Relaxed structures: Hf4Zr3N7

One point defect at a time was put into Hf4Zr3N7: N vacancy (site 2 of 4); Hf vacancy (site 2 of 2); O interstitial. The perfect cell has 42 atoms. Its lattice was held, and the atoms relaxed.

A neutral N vacancy (site 2 of 4) in Hf4Zr3N7 (C2/m), 42-atom cell, relaxed in r2SCAN:
41
Lattice="4.8228 -2.7845 0 4.8228 2.7845 0 1.6076 0.9282 18.4531" pbc="T T T"
N 3.213 -0.008 -0.002
N 9.637 0.002 -0.002
Hf 4.824 -0.927 1.33
Hf 3.214 1.853 1.328
Hf 6.427 1.857 1.328
N 1.609 0.927 2.568
N 4.822 0.93 2.568
N 8.036 0.927 2.56
Zr 3.216 -0.001 3.938
Zr 6.431 0.001 3.938
Zr 9.645 0.001 3.938
N 4.823 -0.928 5.329
N 3.215 1.856 5.323
N 6.43 1.857 5.323
Hf 1.611 0.927 6.583
Hf 4.823 0.932 6.583
Hf 8.035 0.926 6.583
N 3.222 -0.002 7.852
N 6.424 -0.004 7.853
N 9.647 0.007 7.852
Zr 4.822 -0.929 9.245
Zr 8.04 -0.926 9.241
Zr 6.433 1.857 9.241
N 6.426 -1.852 10.588
N 4.824 0.922 10.588
N 8.047 0.933 10.59
Hf 3.17 0.028 11.857
Hf 6.48 0.029 11.853
Hf 4.825 2.732 11.857
N 8.038 -0.927 13.13
N 6.431 1.856 13.13
Zr 1.638 0.909 14.511
Zr 8.003 0.908 14.514
Zr 4.822 0.964 14.511
N 3.217 -0.002 15.901
N 6.426 -0.003 15.9
N 9.645 0.002 15.901
Hf 4.823 -0.928 17.119
Hf 3.214 1.856 17.123
Hf 6.429 1.855 17.123
N 8.046 0.933 18.45

A neutral N vacancy (site 2 of 4) in Hf4Zr3N7 (C2/m), 42-atom cell, relaxed in PBEsol:
41
Lattice="4.795 -2.7684 0 4.795 2.7684 0 1.5983 0.9228 18.3127" pbc="T T T"
N 3.195 -0.009 -0.001
N 9.582 0.003 -0.001
Hf 4.796 -0.922 1.314
Hf 3.196 1.843 1.313
Hf 6.391 1.846 1.313
N 1.599 0.922 2.565
N 4.795 0.923 2.565
N 7.991 0.922 2.56
Zr 3.197 -0.001 3.913
Zr 6.394 0 3.912
Zr 9.59 0 3.913
N 4.795 -0.923 5.273
N 3.197 1.845 5.269
N 6.393 1.846 5.269
Hf 1.601 0.922 6.533
Hf 4.796 0.926 6.533
Hf 7.989 0.921 6.534
N 3.204 -0.003 7.804
N 6.386 -0.004 7.806
N 9.591 0.008 7.804
Zr 4.794 -0.923 9.175
Zr 3.198 1.847 9.164
Zr 6.395 1.846 9.164
N 6.388 -1.841 10.503
N 4.796 0.916 10.503
N 8.001 0.928 10.504
Hf 3.145 0.031 11.76
Hf 6.449 0.032 11.756
Hf 4.796 2.708 11.76
N 7.991 -0.922 13.042
N 6.394 1.845 13.042
Zr 1.643 0.896 14.408
Zr 7.943 0.895 14.412
Zr 4.794 0.974 14.408
N 3.201 -0.003 15.757
N 6.386 -0.004 15.757
N 9.589 0.006 15.757
Hf 4.796 -0.922 16.988
Hf 3.196 1.845 17.002
Hf 6.392 1.845 17.002
N 8 0.928 18.31

A neutral Hf vacancy (site 2 of 2) in Hf4Zr3N7 (C2/m), 42-atom cell, relaxed in r2SCAN:
41
Lattice="4.8228 -2.7845 0 4.8228 2.7845 0 1.6076 0.9282 18.4531" pbc="T T T"
Hf 4.824 -0.928 1.313
Hf 8.039 -0.927 1.313
Hf 6.433 1.857 1.347
N 6.426 -1.851 2.557
N 4.825 0.929 2.558
N 8.04 0.921 2.557
Zr 3.215 0 3.919
Zr 6.431 -0.006 3.945
Zr 9.641 0.003 3.945
N 4.824 -0.929 5.339
N 8.038 -0.926 5.339
N 6.428 1.855 5.335
Hf 1.622 0.922 6.615
Hf 4.807 0.919 6.611
Hf 8.04 0.944 6.615
N 3.215 0 7.85
N 6.428 -0.001 7.892
N 4.821 2.783 7.892
Zr 4.751 -0.889 9.285
Zr 3.213 1.774 9.285
Zr 6.496 1.894 9.277
N 6.345 -1.806 10.544
N 8.038 0.829 10.544
N 4.907 0.977 10.547
Hf 6.429 0.001 11.869
Hf 4.823 2.783 11.869
N 4.912 -0.98 13.197
N 8.038 -0.825 13.197
N 6.345 1.807 13.195
Zr 1.687 0.885 14.456
Zr 4.75 0.886 14.463
Zr 8.041 1.019 14.456
N 6.433 0.001 15.848
N 4.825 2.786 15.848
N 3.215 0 15.878
Hf 4.799 -0.916 17.1
Hf 3.214 1.83 17.1
Hf 6.454 1.87 17.102
N 1.608 0.928 18.442
N 4.824 0.929 18.442
N 8.039 0.928 18.442

A neutral Hf vacancy (site 2 of 2) in Hf4Zr3N7 (C2/m), 42-atom cell, relaxed in PBEsol:
41
Lattice="4.795 -2.7684 0 4.795 2.7684 0 1.5983 0.9228 18.3127" pbc="T T T"
Hf 4.797 -0.923 1.299
Hf 7.992 -0.921 1.299
Hf 6.394 1.846 1.325
N 6.39 -1.842 2.556
N 4.796 0.923 2.557
N 7.993 0.918 2.556
Zr 3.197 0 3.899
Zr 6.393 -0.004 3.92
Zr 9.586 0.002 3.92
N 4.796 -0.924 5.285
N 7.991 -0.921 5.285
N 6.391 1.844 5.282
Hf 1.611 0.917 6.562
Hf 4.782 0.915 6.56
Hf 7.993 0.936 6.562
N 3.197 0 7.805
N 6.392 -0.002 7.841
N 9.588 0 7.841
Zr 4.732 -0.888 9.211
Zr 3.195 1.774 9.211
Zr 6.451 1.879 9.204
N 6.323 -1.804 10.462
N 7.992 0.841 10.462
N 4.865 0.963 10.464
Hf 6.392 0.001 11.777
Hf 4.795 2.767 11.777
N 4.868 -0.965 13.095
N 7.991 -0.838 13.095
N 6.323 1.805 13.094
Zr 1.666 0.886 14.346
Zr 7.994 1 14.346
Zr 4.733 0.887 14.352
N 3.197 0 15.743
N 6.395 0 15.714
N 9.591 0.002 15.714
Hf 4.777 -0.914 16.976
Hf 3.196 1.825 16.976
Hf 6.412 1.856 16.978
N 6.393 -1.845 18.301
N 4.796 0.923 18.302
N 7.992 0.922 18.301

A neutral O interstitial in Hf4Zr3N7 (C2/m), 42-atom cell, relaxed in r2SCAN:
43
Lattice="4.8228 -2.7845 0 4.8228 2.7845 0 1.6076 0.9282 18.4531" pbc="T T T"
N 3.221 0.003 0.069
N 6.43 -0.008 0.069
N 9.639 0.003 0.069
Hf 6.43 1.856 1.347
Hf 4.822 -0.928 1.38
Hf 3.215 1.855 1.38
N 1.609 0.928 2.59
N 4.821 0.927 2.59
N 8.038 0.929 2.59
Zr 3.212 -0.002 3.943
Zr 6.43 0.004 3.939
Zr 4.826 2.782 3.939
N 4.823 -0.928 5.313
N 3.215 1.856 5.313
N 6.43 1.856 5.318
Hf 6.428 -1.856 6.574
Hf 4.826 0.93 6.571
Hf 8.038 0.926 6.574
N 3.215 0 7.824
N 6.43 0.002 7.794
N 4.825 2.783 7.794
Zr 4.84 -0.937 9.167
Zr 8.039 -0.909 9.167
Zr 6.414 1.847 9.171
N 1.645 0.907 10.549
N 8.038 0.971 10.549
N 4.788 0.908 10.55
Hf 3.216 0.001 11.8
Hf 6.43 -0.001 11.807
Hf 4.822 2.785 11.807
N 5.063 -1.066 13.021
N 8.039 -0.651 13.021
N 6.189 1.717 13.022
O 3.213 -0.001 13.839
Zr 6.413 -1.844 14.575
Zr 4.84 0.938 14.571
Zr 8.04 0.907 14.575
N 6.43 0.002 15.897
N 4.824 2.784 15.897
N 3.214 -0.001 16.19
Hf 4.843 -0.939 17.173
Hf 8.039 -0.905 17.173
Hf 6.409 1.844 17.174

A neutral O interstitial in Hf4Zr3N7 (C2/m), 42-atom cell, relaxed in PBEsol:
43
Lattice="4.795 -2.7684 0 4.795 2.7684 0 1.5983 0.9228 18.3127" pbc="T T T"
N 3.2 0.002 0.065
N 6.393 -0.005 0.065
N 9.585 0.002 0.065
Hf 6.393 1.845 1.333
Hf 4.794 -0.922 1.363
Hf 3.196 1.844 1.363
N 6.393 -1.845 2.588
N 4.793 0.922 2.588
N 7.993 0.922 2.588
Zr 3.193 -0.002 3.92
Zr 6.393 0.004 3.918
Zr 4.798 2.766 3.918
N 4.796 -0.923 5.262
N 7.992 -0.922 5.262
N 6.392 1.845 5.268
Hf 1.598 0.922 6.523
Hf 4.796 0.923 6.52
Hf 7.991 0.923 6.523
N 3.196 0 7.774
N 6.393 0.002 7.755
N 4.796 2.767 7.755
Zr 4.805 -0.927 9.099
Zr 7.993 -0.912 9.099
Zr 6.384 1.84 9.104
N 1.628 0.906 10.455
N 4.768 0.907 10.456
N 7.992 0.957 10.455
Hf 3.198 0.001 11.713
Hf 6.393 0 11.707
Hf 4.795 2.768 11.707
N 5.015 -1.048 12.936
N 7.993 -0.669 12.936
N 6.173 1.718 12.937
O 3.195 -0.001 13.747
Zr 6.369 -1.83 14.448
Zr 4.82 0.937 14.444
Zr 7.993 0.894 14.448
N 6.393 0.001 15.761
N 4.796 2.768 15.761
N 3.195 -0.001 16.045
Hf 4.814 -0.933 17.052
Hf 7.993 -0.901 17.052
Hf 6.373 1.834 17.053
